Relaxed structures: SrSc2HfO6

Hydrostatic pressure was applied to SrSc2HfO6. The atoms and the lattice relaxed at each pressure.

SrSc2HfO6 (Imm2), at 4 GPa, relaxed in PBEsol:
{"group": "Imm2", "cell": {"a": 5.695, "b": 7.843, "c": 5.451}, "sites": [["Hf", "2a", 0, 0, 0.9483], ["O", "2a", 0, 0, 0.3173], ["O", "2b", 0, 0.5, 0.5942], ["O", "8e", 0.221, 0.1749, 0.7811], ["Sc", "4d", 0, 0.2561, 0.4994], ["Sr", "2b", 0, 0.5, 0.0169]]}

SrSc2HfO6 (Imm2), at 8 GPa, relaxed in PBEsol:
{"group": "Imm2", "cell": {"a": 5.641, "b": 7.766, "c": 5.428}, "sites": [["Hf", "2a", 0, 0, 0.95], ["O", "2a", 0, 0, 0.3201], ["O", "2b", 0, 0.5, 0.5941], ["O", "8e", 0.2215, 0.1755, 0.7807], ["Sc", "4d", 0, 0.2548, 0.4987], ["Sr", "2b", 0, 0.5, 0.0158]]}

SrSc2HfO6 (Imm2), at 16 GPa, relaxed in PBEsol:
{"group": "Imm2", "cell": {"a": 5.545, "b": 7.639, "c": 5.391}, "sites": [["Hf", "2a", 0, 0, 0.9528], ["O", "2a", 0, 0, 0.3241], ["O", "2b", 0, 0.5, 0.5942], ["O", "8e", 0.2225, 0.1765, 0.7798], ["Sc", "4d", 0, 0.2528, 0.4978], ["Sr", "2b", 0, 0.5, 0.0139]]}
